Relaxed structures from a DFT study of Ti on Ca's site in CaF2 (Fm-3m)

They can include metastable forms and reference structures, such as a clean host or a free molecule. Learned potentials proposed many of the starting structures, and made any amorphous part.

A periodic cell (Ca19F40Ti, charge +2), relaxed in r2SCAN:
60
Lattice="-2.7192 5.4383 8.1575 8.1575 5.4383 2.7192 -8.1575 5.4383 -2.7192" pbc="T T T"
Ti -8.152 5.443 -2.713
F -6.966 6.597 -1.56
F -4.147 4.065 -1.333
F -4.158 6.807 -1.336
Ca -2.732 2.741 0.027
Ca -5.429 5.432 0.032
Ca 0.003 5.439 0.001
Ca -2.738 8.133 0.003
F -1.19 9.726 1.157
F 1.174 9.662 1.207
F 1.389 4.031 1.35
F -6.799 6.81 1.284
F -4.066 4.089 1.39
F -1.352 4.062 1.396
F -4.067 6.788 1.392
F 1.395 6.819 1.354
F -1.35 6.85 1.387
F -4.005 9.506 1.361
Ca 0.008 2.747 2.739
Ca 2.767 5.433 2.717
Ca 0.028 8.133 2.738
Ca -5.438 8.158 2.719
Ca -2.751 10.888 2.731
Ca -2.714 5.444 2.769
F 6.983 6.657 3.925
F -1.379 9.509 3.991
F 1.362 9.51 4.022
F -1.383 12.25 4.014
F 1.39 4.09 4.07
F -1.333 6.811 4.144
F 1.395 6.789 4.068
F 4.144 6.807 4.079
F -6.87 9.505 4.08
F -4.107 9.527 4.09
F -4.111 12.227 4.091
F -1.338 4.069 4.167
F -4.078 6.809 4.158
F -9.69 9.726 4.28
Ca 0.035 5.449 5.426
Ca -2.721 8.185 5.418
Ca 2.718 8.158 5.441
Ca -5.486 10.875 5.442
Ca -0.001 10.881 5.391
Ca -2.744 13.571 5.422
F 1.296 6.806 6.799
F -4.107 9.466 6.807
F -1.366 9.498 6.762
F 1.348 9.526 6.768
F 1.35 12.228 6.769
F -4.111 12.256 6.807
F -1.368 12.288 6.77
F -1.543 6.654 6.949
F 4.08 9.509 6.856
F -3.906 6.59 6.997
Ca 0.016 8.18 8.134
Ca 2.707 10.865 8.124
Ca 0.018 13.571 8.154
F 1.429 9.506 9.494
F 1.443 12.246 9.495
F 4.263 9.664 9.672

A periodic cell (Ca19F40Ti, atomic moments summing to 1.8 μB), relaxed in r2SCAN:
60
Lattice="-2.7192 5.4383 8.1575 8.1575 5.4383 2.7192 -8.1575 5.4383 -2.7192" pbc="T T T"
F -4.087 4.075 -1.358
F -6.842 6.751 -1.409
F -4.087 6.804 -1.358
Ca -2.703 2.701 0.003
Ca -5.447 5.439 -0.019
Ca 0.002 5.439 0.001
Ca -2.702 8.178 0.004
F -6.792 6.798 1.342
F -1.31 9.566 1.315
F 1.316 9.564 1.312
F -4.074 4.078 1.362
F -1.357 4.072 1.366
F 1.366 4.071 1.359
F -4.074 6.8 1.363
F -1.357 6.808 1.366
F 1.366 6.807 1.359
F -4.061 9.517 1.365
Ca 0.005 2.701 2.704
Ca -2.723 5.439 2.725
Ca 2.725 5.44 2.724
Ca -5.439 8.159 2.718
Ca 0.004 8.178 2.703
Ca -2.699 10.877 2.71
F 6.848 6.754 4.035
F -1.357 4.074 4.088
F 1.362 4.079 4.076
F -4.083 6.8 4.096
F -1.358 6.803 4.088
F 1.362 6.801 4.077
F 4.097 6.798 4.085
F -6.813 9.517 4.075
F -4.08 9.515 4.082
F -1.36 9.513 4.071
F 1.365 9.518 4.064
F -9.564 9.565 4.125
F -4.08 12.24 4.084
F -1.361 12.241 4.07
Ca -0.019 5.439 5.448
Ca 2.72 8.159 5.438
Ca -5.442 10.876 5.435
Ca 0.006 10.879 5.434
Ca -2.721 8.139 5.457
Ca -2.719 13.617 5.457
F -4.033 6.752 6.849
F -1.406 6.754 6.842
F 1.345 6.799 6.794
F -4.083 9.509 6.8
F -1.359 9.511 6.793
F 1.357 9.515 6.797
F 4.075 9.517 6.815
F -4.084 12.245 6.8
F -1.36 12.246 6.793
F 1.358 12.239 6.796
Ti -2.717 5.44 8.157
Ca -0.016 8.139 8.156
Ca 2.73 10.877 8.179
Ca -0.016 13.615 8.156
F 1.369 9.513 9.516
F 1.37 12.242 9.515
F 4.123 9.562 9.566

A periodic cell (Ca19F40Ti, charge -2, atomic moments summing to 1.8 μB), relaxed in r2SCAN:
60
Lattice="-2.7192 5.4383 8.1575 8.1575 5.4383 2.7192 -8.1575 5.4383 -2.7192" pbc="T T T"
F -6.687 6.9 -1.229
Ca -2.73 2.641 0.011
Ca -5.444 5.443 -0.031
Ca -0.006 5.441 0.013
Ca -2.726 8.242 -0.03
F -1.374 4.133 1.338
F -1.366 6.806 1.339
F -4.091 4.09 1.354
F 1.354 4.13 1.363
F -6.778 6.794 1.427
F -4.081 6.795 1.352
F 1.354 6.776 1.369
F -1.315 9.402 1.435
F 1.406 9.476 1.43
F -4.149 9.432 1.45
Ca -2.705 10.897 2.6
Ca 0.086 2.765 2.742
Ca -2.731 5.45 2.688
Ca 2.873 5.439 2.721
Ti 7.296 5.437 2.722
Ca 0.06 8.139 2.723
Ca -5.436 8.125 2.769
F -9.383 9.403 3.917
F -1.348 4.098 4.004
F -1.353 6.797 4.019
F 1.387 4.103 4.116
F -4.075 6.786 4.091
F 1.362 6.794 4.098
F -6.738 9.525 4.097
F -4.039 9.524 4.084
F -1.324 9.524 4.074
F 1.368 9.524 4.123
F -4.051 12.229 4.073
F -1.307 12.219 4.092
F 3.986 6.893 4.172
F 6.856 7.014 4.24
Ca -2.675 8.171 5.408
Ca -2.652 13.563 5.389
Ca -0.01 5.439 5.451
Ca 2.7 8.194 5.483
Ca -5.4 10.867 5.459
Ca 0.013 10.875 5.458
F -4.026 6.905 6.726
F -1.298 6.851 6.688
F 1.398 6.786 6.809
F -6.759 9.532 6.804
F -4.053 9.507 6.793
F -1.361 9.531 6.799
F 1.339 9.511 6.822
F 4.082 9.529 6.769
F -6.742 12.215 6.789
F -4.046 12.191 6.787
F -1.351 12.197 6.812
F 1.35 12.231 6.826
Ca -0.066 8.083 8.151
Ca -0.049 13.659 8.156
Ca 2.705 10.854 8.287
F 4.149 9.318 9.345
F 1.253 9.413 9.432
F 1.272 12.329 9.445

A periodic cell (Ca19F40Ti, charge -2, atomic moments summing to 2.9 μB), relaxed in r2SCAN:
60
Lattice="-2.7192 5.4383 8.1575 8.1575 5.4383 2.7192 -8.1575 5.4383 -2.7192" pbc="T T T"
F -6.694 6.891 -1.246
Ca -2.713 2.672 -0.011
Ca -5.438 5.439 -0.029
Ca 0.016 5.44 0.013
Ca -2.712 8.207 -0.012
F -4.074 4.082 1.331
F -1.349 4.104 1.332
F -4.074 6.796 1.331
F -1.349 6.775 1.332
F 1.359 4.114 1.377
F -6.775 6.789 1.415
F 1.359 6.765 1.377
F -4.151 9.461 1.423
F 1.464 9.426 1.473
F -1.366 9.344 1.562
Ca 0.07 2.75 2.744
Ca -2.71 5.439 2.675
Ca 2.821 5.44 2.72
Ti 6.927 5.438 2.72
Ca -5.432 8.138 2.749
Ca 0.071 8.129 2.745
Ca -2.707 10.878 2.678
F -1.349 4.093 4.019
F -4.058 6.788 4.018
F -1.349 6.785 4.02
F -9.404 9.428 3.951
F 1.378 4.091 4.105
F 1.378 6.787 4.105
F 4.007 6.856 4.143
F -6.736 9.532 4.089
F -4.038 9.516 4.084
F -1.3 9.533 4.131
F 1.383 9.528 4.134
F -4.039 12.238 4.084
F -1.299 12.222 4.131
F 6.792 6.973 4.279
Ca -0.002 5.439 5.449
Ca -2.65 8.173 5.408
Ca -5.384 10.877 5.449
Ca -2.65 13.581 5.407
Ca 2.725 8.178 5.467
Ca 0.026 10.877 5.478
F -4.084 6.96 6.592
F -1.247 6.888 6.671
F 4.101 9.528 6.737
F 1.422 6.784 6.808
F -6.741 9.538 6.778
F -4.031 9.541 6.794
F -1.341 9.543 6.827
F 1.363 9.508 6.817
F -6.741 12.217 6.778
F -4.031 12.214 6.794
F -1.34 12.212 6.827
F 1.364 12.247 6.818
Ca -0.034 8.104 8.155
Ca 2.705 10.876 8.205
Ca -0.034 13.652 8.155
F 4.075 9.356 9.31
F 1.272 9.45 9.465
F 1.273 12.305 9.465

A periodic cell (Ca19F40Ti, charge -4, atomic moments summing to 2.5 μB), relaxed in r2SCAN:
60
Lattice="-2.7192 5.4383 8.1575 8.1575 5.4383 2.7192 -8.1575 5.4383 -2.7192" pbc="T T T"
F -6.663 6.622 -1.566
F -4.049 4.144 -1.32
Ca -5.475 5.399 -0.054
Ca -2.68 2.617 -0.005
Ca -2.687 8.137 0.007
F -1.276 4.183 1.226
F -4.172 4.065 1.31
F -4.075 6.721 1.295
F -6.772 6.771 1.282
F -1.384 6.762 1.325
F -4.083 9.395 1.336
F 1.394 3.92 1.438
F 3.869 6.705 1.442
F -1.32 9.352 1.428
F 1.299 6.677 1.468
F 1.461 9.301 1.471
Ca -0.159 2.542 2.543
Ca -2.627 10.974 2.622
Ca -2.69 5.239 2.669
Ti 7.781 5.568 2.721
Ca 2.675 5.306 2.759
Ca -5.407 8.094 2.759
Ca -0.009 8.101 2.791
F -4.018 6.656 3.883
F -1.393 6.661 3.915
F -4.002 9.513 3.945
F -1.251 4.041 4.108
F 1.372 4.021 4.149
F 3.875 6.628 4.092
F 1.328 6.765 4.14
F -6.767 9.491 4.07
F -1.344 9.457 4.149
F 1.387 9.465 4.137
F -9.43 9.517 4.152
F -4.01 12.159 4.192
F -1.25 12.131 4.253
F 5.666 7.9 5.158
Ca -5.324 10.739 5.448
Ca -2.634 13.604 5.431
Ca -0.017 5.434 5.468
Ca -2.805 8.039 5.465
Ca 2.841 8.083 5.497
Ca 0.066 10.782 5.473
F -5.161 7.881 5.736
F -0.751 7.394 6.214
F 1.346 12.163 6.748
F 1.494 9.469 6.825
F -3.846 9.669 6.767
F -6.723 12.221 6.796
F -4.033 12.253 6.807
F 1.552 6.687 6.864
F 4.103 9.489 6.885
F -1.314 12.323 6.886
F -1.191 9.721 6.983
Ca 0.065 8.13 8.127
Ca -2.653 10.923 8.166
Ca 0.112 13.594 8.194
Ca 2.86 11.013 8.331
F 1.394 9.479 9.504
F 4.147 9.402 9.579

A periodic cell (Ca19F40Ti, charge -3, atomic moments summing to 2.1 μB), relaxed in r2SCAN:
60
Lattice="-2.7192 5.4383 8.1575 8.1575 5.4383 2.7192 -8.1575 5.4383 -2.7192" pbc="T T T"
F -6.704 6.722 -1.393
F -4.083 4.128 -1.329
Ti -0.129 0.131 0.018
Ca -2.682 2.663 0.002
Ca -5.44 5.42 -0.023
Ca -2.643 8.17 -0.011
F 1.403 3.997 1.35
F -4.135 4.112 1.331
F -1.253 4.212 1.261
F -6.756 6.755 1.336
F -4.036 6.77 1.295
F -4.046 9.444 1.34
F 3.905 6.679 1.421
F -1.347 6.802 1.377
F 1.338 6.75 1.407
F 1.418 9.429 1.383
F -1.281 9.461 1.356
Ca -0.137 2.592 2.576
Ca -2.627 10.99 2.613
Ca -2.664 5.302 2.684
Ca 2.684 5.323 2.738
Ca 0.006 8.144 2.737
Ca -5.376 8.096 2.763
F -3.969 6.674 3.931
F 3.903 6.669 4.043
F -3.983 9.531 3.975
F 1.381 3.989 4.094
F -1.267 4.088 4.092
F -1.35 6.764 4.098
F 1.325 6.754 4.102
F -9.415 9.412 4.065
F -6.749 9.502 4.053
F -1.331 9.473 4.089
F 1.401 9.45 4.107
F -1.239 12.129 4.214
F -4.075 12.169 4.17
F 5.68 7.9 5.168
Ca -5.361 10.757 5.443
Ca -2.641 13.577 5.392
Ca 0.015 5.391 5.455
Ca -2.828 8.08 5.513
Ca 2.851 8.114 5.466
Ca 0.07 10.785 5.456
F -5.148 7.879 5.741
F 1.372 12.156 6.749
F -1.285 6.708 6.808
F 1.423 6.744 6.793
F -1.278 9.45 6.796
F 1.431 9.453 6.82
F -3.921 9.686 6.814
F -6.712 12.21 6.77
F -1.271 12.188 6.839
F -4.001 12.275 6.815
F 4.091 9.511 6.869
Ca 0.042 8.086 8.141
Ca -2.624 10.897 8.149
Ca 0.103 13.576 8.179
Ca 2.824 11.003 8.293
F 1.404 9.459 9.5
F 4.199 9.475 9.53

A periodic cell (Ca19F40Ti, charge -1, atomic moments summing to 2.3 μB), relaxed in r2SCAN:
60
Lattice="-2.7192 5.4383 8.1575 8.1575 5.4383 2.7192 -8.1575 5.4383 -2.7192" pbc="T T T"
Ti -8.156 5.437 -2.719
F -4.081 4.09 -1.353
F -6.829 6.795 -1.362
F -4.075 6.806 -1.355
Ca -2.726 2.72 0.003
Ca -5.466 5.442 -0.03
Ca 0.001 5.439 0
Ca -2.689 8.198 -0.002
F -1.365 4.176 1.31
F -4.076 6.81 1.343
F 1.358 9.519 1.33
F -4.094 4.086 1.358
F 1.361 4.076 1.362
F -6.782 6.799 1.362
F -1.36 6.845 1.355
F 1.361 6.799 1.378
F -4.082 9.517 1.361
F -1.364 9.565 1.363
Ca -0.012 2.718 2.721
Ca 2.704 5.439 2.715
Ca -2.729 5.451 2.698
Ca -5.43 8.159 2.724
Ca -0.002 8.197 2.692
Ca -2.714 10.884 2.733
F -9.228 9.236 3.798
F -1.384 4.099 3.978
F 1.366 4.081 4.084
F -4.084 6.795 4.081
F -1.371 6.81 4.061
F 1.321 6.814 4.074
F 3.977 6.786 4.064
F -6.693 9.532 4.096
F -4.038 9.503 4.085
F -1.347 9.507 4.098
F 1.366 9.522 4.079
F -4.082 12.237 4.075
F -1.333 12.219 4.179
F 6.516 7.076 4.355
Ca -0.004 5.433 5.427
Ca 2.712 8.158 5.436
Ca -5.42 10.879 5.444
Ca -2.705 13.6 5.438
Ca -2.715 8.12 5.467
Ca 0.011 10.866 5.462
F -4.074 6.795 6.831
F -1.353 6.753 6.796
F 1.365 6.8 6.799
F -4.078 9.517 6.782
F -1.358 9.472 6.804
F 1.358 9.507 6.816
F 4.065 9.517 6.796
F -1.353 12.14 6.85
F -4.079 12.241 6.797
F 1.377 12.23 6.801
Ca -0.028 8.119 8.161
Ca 2.748 10.874 8.189
Ca 0.008 13.597 8.156
F 1.356 9.511 9.515
F 4.108 9.519 9.52
F 1.364 12.228 9.512

A periodic cell (Ca19F40Ti, charge +1, atomic moments summing to 0.9 μB), relaxed in r2SCAN:
60
Lattice="-2.7192 5.4383 8.1575 8.1575 5.4383 2.7192 -8.1575 5.4383 -2.7192" pbc="T T T"
F -6.928 6.69 -1.495
F -4.118 4.072 -1.349
F -4.125 6.807 -1.35
Ti 0.001 0.002 0.001
Ca -2.719 2.724 0.011
Ca -5.447 5.437 -0.01
Ca 0.001 5.439 0
Ca -2.721 8.153 0.004
F -1.225 9.628 1.227
F 1.244 9.606 1.242
F -6.795 6.805 1.311
F -4.076 4.085 1.372
F -1.356 4.067 1.381
F 1.378 4.053 1.355
F -4.077 6.791 1.374
F -1.354 6.826 1.377
F 1.381 6.812 1.357
F -4.031 9.511 1.363
Ca 0.004 2.726 2.722
Ca -2.72 5.441 2.745
Ca 2.745 5.437 2.721
Ca -5.437 8.158 2.72
Ca 0.011 8.154 2.72
Ca -2.708 10.88 2.709
F 6.918 6.712 3.964
F -1.368 9.51 4.031
F 1.363 9.515 4.04
F -1.369 12.245 4.04
F -1.35 4.071 4.128
F 1.374 4.088 4.078
F -4.08 6.805 4.128
F -1.348 6.806 4.119
F 1.372 6.793 4.077
F 4.12 6.802 4.082
F -6.845 9.511 4.076
F -4.091 9.525 4.081
F -4.09 12.231 4.081
F -9.65 9.628 4.214
Ca -0.009 5.441 5.45
Ca -2.721 8.164 5.437
Ca 2.72 8.158 5.439
Ca -5.462 10.874 5.438
Ca 0.003 10.88 5.414
Ca -2.729 13.592 5.439
F 1.321 6.802 6.797
F -4.095 9.489 6.803
F -1.361 9.506 6.778
F 1.359 9.523 6.787
F 4.077 9.514 6.838
F -4.098 12.249 6.802
F 1.36 12.229 6.785
F -1.363 12.264 6.782
F -3.946 6.689 6.934
F -1.478 6.712 6.913
Ca 0.002 8.162 8.148
Ca 2.73 10.875 8.169
Ca 0.004 13.591 8.155
F 1.4 9.511 9.508
F 1.408 12.245 9.508
F 4.195 9.605 9.636

A periodic cell (Ca19F40Ti, charge +2), relaxed in r2SCAN:
60
Lattice="-2.7192 5.4383 8.1575 8.1575 5.4383 2.7192 -8.1575 5.4383 -2.7192" pbc="T T T"
F -7.051 6.493 -1.823
F -4.152 4.039 -1.287
F -4.238 6.785 -1.313
Ca -0.018 5.446 0.025
Ca -2.804 8.054 0.012
Ca -2.722 2.73 0.079
Ca -5.443 5.389 0.052
Ti -0.156 10.708 0.16
F -6.811 6.806 1.228
F 1.12 9.52 1.231
F -1.271 9.624 1.287
F 1.373 3.961 1.376
F -4.078 4.061 1.408
F -1.372 4.051 1.437
F -4.111 6.743 1.431
F 1.43 6.747 1.389
F -1.365 6.832 1.354
F -4.022 9.464 1.383
Ca 2.773 5.388 2.737
Ca -0.03 2.781 2.793
Ca -2.736 5.427 2.791
Ca -5.462 8.149 2.75
Ca 0.02 8.069 2.769
Ca -2.791 10.864 2.786
F 6.88 6.574 3.992
F -1.366 6.762 4.01
F -1.367 9.503 4.003
F 1.352 9.495 4.03
F -1.392 12.244 4.044
F 1.387 4.086 4.098
F 1.403 6.778 4.088
F 4.12 6.777 4.097
F -6.926 9.481 4.111
F -4.142 9.52 4.104
F -4.077 12.224 4.111
F -1.349 4.058 4.234
F -4.094 6.812 4.207
F -9.781 10.074 4.32
Ca -2.671 8.205 5.424
Ca -0.008 10.899 5.384
Ca -2.771 13.56 5.444
Ca 0.029 5.51 5.461
Ca 2.717 8.135 5.458
Ca -5.493 10.83 5.474
F -1.083 7.141 6.525
F 1.456 6.78 6.85
F -4.11 9.396 6.839
F 1.364 9.537 6.755
F -1.385 9.719 6.783
F -4.152 12.197 6.803
F 1.345 12.202 6.781
F -1.381 12.442 6.824
F 4.072 9.501 6.88
F -3.605 6.495 7.043
Ca 0.029 8.206 8.092
Ca 2.712 10.843 8.132
Ca 0.053 13.53 8.21
F 1.428 9.5 9.504
F 1.53 12.232 9.524
F 4.177 9.53 9.778

A periodic cell (Ca19F40Ti, charge -1, atomic moments summing to 2.2 μB), relaxed in r2SCAN:
60
Lattice="-2.7192 5.4383 8.1575 8.1575 5.4383 2.7192 -8.1575 5.4383 -2.7192" pbc="T T T"
F -4.068 6.781 -1.354
F -6.792 6.73 -1.35
Ca -2.738 2.685 -0.029
Ca -5.436 5.337 -0.003
Ca -2.709 8.147 0.009
Ti 0.071 10.77 0.073
F 1.283 6.606 1.313
F -1.36 4.028 1.353
F 1.36 3.991 1.359
F 4.086 4.048 1.388
F -4.031 4.073 1.399
F -6.796 6.785 1.369
F -4.084 6.778 1.352
F -1.37 6.776 1.361
F -4.088 9.501 1.366
F -1.361 9.485 1.363
F 2.262 8.603 2.275
Ca 0.004 2.657 2.702
Ca -2.702 5.427 2.716
Ca 2.7 5.443 2.715
Ca -5.446 8.133 2.722
Ca 0.085 8.157 2.715
Ca -2.69 10.85 2.701
F 6.839 6.729 4.023
F -1.356 4.054 4.067
F 1.35 4.051 4.074
F 1.347 6.742 4.127
F -4.066 6.775 4.056
F -1.34 6.782 4.087
F 4.104 6.769 4.095
F -9.514 9.496 4.073
F -6.8 9.502 4.066
F -4.067 9.5 4.063
F -1.367 9.504 4.091
F -4.061 12.246 4.06
F -1.37 12.225 4.081
F 1.29 9.575 4.262
Ca -2.709 8.114 5.448
Ca 2.709 8.164 5.401
Ca -5.403 10.884 5.399
Ca -0.013 5.409 5.461
Ca -0.02 10.892 5.497
Ca -2.713 13.606 5.459
F -6.621 9.562 6.726
F -1.398 6.73 6.849
F -4.111 6.824 6.755
F 1.362 6.794 6.793
F -4.026 9.512 6.769
F -1.342 9.476 6.81
F 4.082 9.505 6.816
F -4.08 12.24 6.787
F -1.375 12.235 6.811
F 1.359 12.238 6.827
F 1.368 9.498 6.876
Ca -2.744 10.824 8.143
Ca -0.005 8.104 8.177
Ca 2.738 10.864 8.184
Ca -0.016 13.601 8.257
F 1.366 12.168 9.511
F 4.121 9.545 9.564

A periodic cell (Ca19F40Ti, charge -2, atomic moments summing to 1.7 μB), relaxed in r2SCAN:
60
Lattice="-2.7192 5.4383 8.1575 8.1575 5.4383 2.7192 -8.1575 5.4383 -2.7192" pbc="T T T"
F -6.803 6.814 -1.371
Ca -5.515 5.248 -0.082
Ca -2.779 2.677 -0.028
Ca -2.727 8.148 0.012
Ti 0.171 10.682 0.18
F -1.352 4.026 1.331
F 1.277 6.625 1.308
F -6.812 6.784 1.348
F -4.087 6.798 1.349
F 1.368 4.032 1.358
F 4.085 4.038 1.385
F -3.991 4.113 1.433
F -1.367 6.772 1.351
F -4.117 9.513 1.365
F -1.423 9.484 1.36
Ca 0.175 8.233 2.648
F 2.576 8.292 2.601
Ca 0.002 2.667 2.684
Ca -2.693 5.46 2.716
Ca 2.7 5.488 2.722
Ca -5.466 8.128 2.704
Ca -2.673 10.839 2.711
F -1.367 4.059 4.046
F 6.856 6.711 4.014
F -4.072 6.779 4.04
F -9.537 9.499 4.025
F 1.334 4.046 4.061
F 4.147 6.74 4.122
F -1.356 6.787 4.1
F -6.805 9.509 4.057
F -4.076 9.495 4.059
F -1.364 9.511 4.098
F -4.07 12.242 4.056
F -1.376 12.24 4.081
F 1.317 6.702 4.16
F 1.287 9.581 4.26
Ca 2.718 8.159 5.341
Ca -2.71 8.117 5.448
Ca -5.421 10.889 5.386
Ca -0.038 5.409 5.469
Ca -0.019 10.907 5.495
Ca -2.728 13.614 5.458
F -4.166 6.894 6.706
F -6.622 9.551 6.718
F 1.358 6.805 6.788
F -4.028 9.55 6.756
F -1.342 9.482 6.807
F 4.08 9.502 6.815
F -6.798 12.209 6.793
F -1.39 12.233 6.806
F 1.362 12.232 6.802
F -4.099 12.257 6.776
F -1.414 6.728 6.857
F 1.37 9.496 6.858
Ca -2.75 10.836 8.135
Ca -0.003 8.113 8.172
Ca 2.742 10.86 8.17
Ca -0.091 13.666 8.344
F 1.373 12.125 9.474
F 4.127 9.567 9.581

A periodic cell (Ca19F40Ti, charge -2, atomic moments summing to 2.6 μB), relaxed in r2SCAN:
60
Lattice="-2.7192 5.4383 8.1575 8.1575 5.4383 2.7192 -8.1575 5.4383 -2.7192" pbc="T T T"
F -4.073 6.786 -1.357
F -6.801 6.829 -1.311
Ca -2.778 2.695 -0.038
Ca -5.481 5.307 -0.035
Ca -0.034 5.387 -0.012
Ca -2.715 8.162 0.004
Ti 0.159 10.673 0.433
F -1.381 4.062 1.306
F 1.262 6.606 1.326
F -4.105 6.795 1.331
F 1.352 4.013 1.358
F 4.078 4.048 1.393
F -4.032 4.095 1.411
F -6.812 6.797 1.376
F -1.385 6.794 1.355
F -4.12 9.518 1.365
F -1.456 9.489 1.405
F 2.379 8.49 2.388
Ca -0.031 2.687 2.712
Ca -2.718 5.46 2.694
Ca 2.685 5.467 2.713
Ca -5.458 8.146 2.714
Ca 0.118 8.193 2.692
Ca -2.695 10.869 2.722
F -9.156 9.141 3.695
F -1.403 4.097 3.948
F -4.077 6.778 4.04
F 1.336 4.058 4.052
F 1.338 6.743 4.138
F -1.344 6.801 4.08
F 4.078 6.766 4.104
F 6.746 6.821 4.051
F -4.024 9.492 4.065
F -1.359 9.509 4.11
F -6.67 9.561 4.054
F -1.38 12.238 4.1
F -4.07 12.251 4.059
F 1.301 9.578 4.29
Ca 2.708 8.173 5.391
Ca -5.399 10.89 5.402
Ca -0.003 5.413 5.453
Ca -2.703 8.092 5.462
Ca -0.024 10.898 5.497
Ca -2.715 13.605 5.465
F -4.162 6.883 6.728
F -6.616 9.571 6.721
F 1.37 6.824 6.792
F -1.339 9.425 6.811
F -4.021 9.534 6.752
F 4.065 9.508 6.818
F -1.418 12.111 6.823
F 1.36 12.247 6.824
F -4.103 12.251 6.786
F -1.402 6.666 6.853
F 1.361 9.512 6.892
Ca -0.017 8.091 8.175
Ca 2.75 10.869 8.202
Ca -0.047 13.622 8.256
F 1.354 12.15 9.5
F 4.148 9.551 9.571

A periodic cell (Ca38F78Ti, charge +2), relaxed in r2SCAN:
117
Lattice="-8.1575 5.4383 8.1575 -8.1575 -8.1575 5.4383 8.1575 5.4383 8.1575" pbc="T T T"
Ti -0.148 -0.147 0.143
F -1.263 -1.231 1.273
Ca -2.799 0.022 2.797
F 1.342 1.358 3.897
F -4.051 -4.037 4.047
F -1.376 -1.36 4.015
F -1.389 1.391 4.018
F -4.095 -1.336 4.102
F -4.108 1.381 4.113
Ca -5.396 -5.383 5.339
Ca -0.019 0.003 5.4
Ca 2.707 2.72 5.403
Ca -2.749 2.751 5.449
Ca -2.722 -2.712 5.459
Ca -5.458 0.015 5.456
F -7.045 -7.067 6.316
F 1.339 1.368 6.703
F -6.797 -4.182 6.789
F -4.081 -4.065 6.78
F -1.356 -1.356 6.805
F -6.812 -1.34 6.805
F -4.083 -1.345 6.806
F -4.091 1.366 6.828
F -1.374 1.363 6.751
F -6.814 1.514 6.818
F -4.213 4.083 6.799
F -1.398 4.094 6.792
F 1.386 4.089 6.785
F 4.128 4.063 6.779
F -7.049 4.589 7.043
Ca -5.447 -2.713 8.142
Ca -0.003 2.736 8.119
Ca -8.193 -5.373 8.188
Ca -8.159 0.023 8.168
Ca -2.703 -0.002 8.158
Ca -5.393 2.684 8.195
Ca 2.747 5.44 8.167
F -7.036 4.138 9.41
F -9.516 -4.05 9.522
F -6.811 -4.071 9.506
F -4.09 -4.084 9.499
F -4.075 -1.379 9.524
F -9.501 -1.314 9.522
F -6.787 -1.331 9.518
F -4.065 1.347 9.527
F -1.339 1.367 9.487
F 1.382 1.394 9.454
F -9.514 1.451 9.525
F -4.138 4.063 9.527
F -1.379 4.073 9.508
F 1.379 4.094 9.5
F 4.157 4.085 9.52
F -1.363 -1.359 9.623
F -6.782 1.405 9.551
Ca -2.751 -2.748 10.827
Ca 0.092 0.052 10.807
Ca -8.142 -2.691 10.89
Ca -10.855 0.015 10.881
Ca -5.414 -0.01 10.887
Ca -2.695 2.686 10.877
Ca 2.717 2.748 10.866
Ca -5.396 5.406 10.898
Ca -0.008 5.424 10.865
Ca -8.151 2.64 10.965
F -12.124 -1.353 12.235
F -9.456 -1.352 12.249
F -3.906 -1.37 12.249
F -1.357 1.22 12.225
F 1.353 1.479 12.22
F -1.364 4.026 12.235
F -6.794 4.068 12.164
F -4.078 4.058 12.223
F 1.355 4.127 12.238
F -4.096 6.776 12.225
F -1.382 6.781 12.227
F -6.714 -1.36 12.255
F -6.787 1.339 12.273
F -4.075 1.349 12.253
F -9.507 1.352 12.28
F 1.329 6.813 12.253
F -0.886 -1.642 12.468
Ca -10.887 -2.716 13.591
Ca -8.145 -0.019 13.638
Ca -2.754 0.051 13.632
Ca -5.439 2.714 13.61
Ca 0.005 2.721 13.589
Ca -2.721 5.41 13.584
Ca -0.043 8.118 13.551
F -1.27 -1.567 14.854
F -12.369 -1.355 14.944
F -6.819 4.084 14.877
F -4.08 4.075 14.942
F -4.094 6.793 14.918
F -1.38 6.829 14.949
F -9.563 -1.367 14.962
F -6.777 -1.361 14.975
F -4.033 -1.337 14.985
F -1.369 1.316 14.961
F -9.523 1.354 14.995
F -6.798 1.366 15.018
F -4.078 1.367 14.969
F -1.348 4.082 14.958
F -1.26 9.569 15.199
Ca -10.913 -0.012 16.295
Ca -8.165 2.723 16.321
Ca -2.718 2.752 16.325
Ca -5.454 5.445 16.259
Ca -2.798 8.081 16.303
Ca -5.452 0.023 16.355
F -6.801 4.081 17.544
F -4.061 4.125 17.648
F -9.54 1.341 17.743
F -4.074 1.393 17.673
F -4.091 6.798 17.66
F -6.806 1.365 17.811
Ca -5.4 2.82 18.988
F -6.535 4.365 20.115
